Crystal record: BaCaCdPBi (Cmc21)

This crystal was modelled from BaCaCdAsBi (Cmc21) by replacing As by P.

The geometry is from HSE06 (VASP, 520 eV cutoff) under symmetry constraints. Values from r2SCAN (VASP) and the machine-learned potential SevenNet-0 follow a separate relaxation.

Computing times, on virtual CPUs of a shared Intel Xeon server
Method | k-points | One run
HSE06 (VASP) | 3×2×3 | not given
r2SCAN (VASP) | 5×3×5 | not given
GLLB-SC (GPAW) | 5×3×5 | 6.6 min on 2 CPUs
TM (VASP) | 5×3×5 | not given
SevenNet-0 | n/a | under 1 s on 1 CPU
One run is the wall time to compute the 10-atom cell from scratch, at fixed geometry with those k-points, plus any analysis of its bands, orbitals and charges, which differs between methods. Semilocal runs correct the energies, forces and stresses of HSE06 (VASP) for a coarse k-mesh, and a single run's time leaves them out.

Spin-orbit coupling is left out of the properties listed below, though the crystal holds Bi. The formation energy's elemental references include orthorhombic P. The HSE06 k-mesh is coarse, which can put its gap about 0.1 eV off.

The crystal is orthorhombic (Cmc21). Its primitive cell in POSCAR format:
BaCaCdPBi
1.0
4.5446 0 0
0 0 7.2481
2.2723 -9.3535 0
Ca P Cd Ba Bi
2 2 2 2 2
Direct
0.0201 0.7971 0.9599
0.9799 0.2971 0.0401
0.4491 0.0059 0.1018
0.5509 0.5059 0.8982
0.4127 0.6384 0.1746
0.5873 0.1384 0.8254
0.1843 0.5031 0.6315
0.8157 0.0031 0.3685
0.1694 0.012 0.6611
0.8306 0.512 0.3389

Property | HSE06 | r2SCAN | SevenNet-0
Band gap (eV) | 0.86 | 0.61 | n/a
Formation energy (eV/atom) | −0.936 | −0.997 | −0.861
Volume per atom (Å³) | 30.81 | 30.84 | 31.23
Bulk modulus (GPa) | n/a | n/a | 31
Harmonic-mean electron mass (m_e) | n/a | 0.345 | n/a
Harmonic-mean hole mass (m_e) | n/a | 0.17 | n/a

In HSE06 the valence edge is mainly Bi p. GLLB-SC in the program GPAW disagrees on the harmonic-mean electron mass, giving 0.118 m_e. PBEsol in the program VASP disagrees on the band gap, giving 0.17 eV.

At 0 K, SevenNet-0 finds no imaginary vibration in a supercell of 80 atoms.